Crystal record: H2CdSiO4 (Pm)

The starting structure is that of HInO2 (Pmn2_1), with In replaced by equal parts of Cd and Si in one ordered arrangement.

How was it computed?
Structure relaxed by PBEsol in the program VASP. Also run on that structure: G0W0@PBEsol (VASP). Relaxed separately: the machine-learned potential MACE-MPA-0.

Computing times, on virtual CPUs of a shared server
Method | k-points | One run
PBEsol (VASP) | 6×8×5 | 63 s on 1 CPU
r2SCAN+D3(BJ) (VASP) | 6×8×5 | 5.8 min on 1 CPU
HSE06 (VASP) | 3×5×3 | 4.1 min on 2 CPUs
G0W0@PBEsol (VASP) | 3×4×2 | 8 min on 6 CPUs
MACE-MPA-0 | n/a | under 1 s on 1 CPU
One run is the wall time to compute the 8-atom cell from scratch, at fixed geometry with those k-points, plus any analysis of its bands, orbitals and charges, which differs between methods.

The G0W0@PBEsol gap is rough, as its k-mesh is coarse.

Where are the atoms?
data_H2CdSiO4
_symmetry_space_group_name_H-M 'Pm'
_symmetry_Int_Tables_number 6
_cell_length_a 4.515
_cell_length_b 2.888
_cell_length_c 5.04
_cell_angle_alpha 90
_cell_angle_beta 92.39
_cell_angle_gamma 90
loop_
_atom_site_label
_atom_site_fract_x
_atom_site_fract_y
_atom_site_fract_z
H1 0.795 0 0.5078
H2 0.2286 0.5 0.0169
O1 0.4856 0 0.4029
O2 0.4118 0.5 0.8192
O3 0.0084 0 0.6009
O4 0.0742 0.5 0.1851
Si1 0.2627 0.5 0.4995
Cd1 0.7337 0 0.0037

Si has 6 O at 1.72 to 1.93 Å.

What is known of its stability?
At 0 K, MACE-MPA-0 finds no imaginary vibration in a supercell of 64 atoms.

What does the calculation predict?
Property | Method and value
Band gap (eV) | PBEsol gives 2.22, G0W0@PBEsol gives 4.16
Formation energy (eV/atom) | PBEsol gives −1.683, MACE-MPA-0 gives −1.698
Volume per atom (Å³) | PBEsol gives 8.21, MACE-MPA-0 gives 8.62
Bulk modulus (GPa) | MACE-MPA-0 gives 125
Harmonic-mean electron mass (m_e) | PBEsol gives 0.331
Harmonic-mean hole mass (m_e) | PBEsol gives 1.26

In PBEsol the gap is indirect; the valence edge is mainly O p; the conduction edge is mainly O s and Cd s.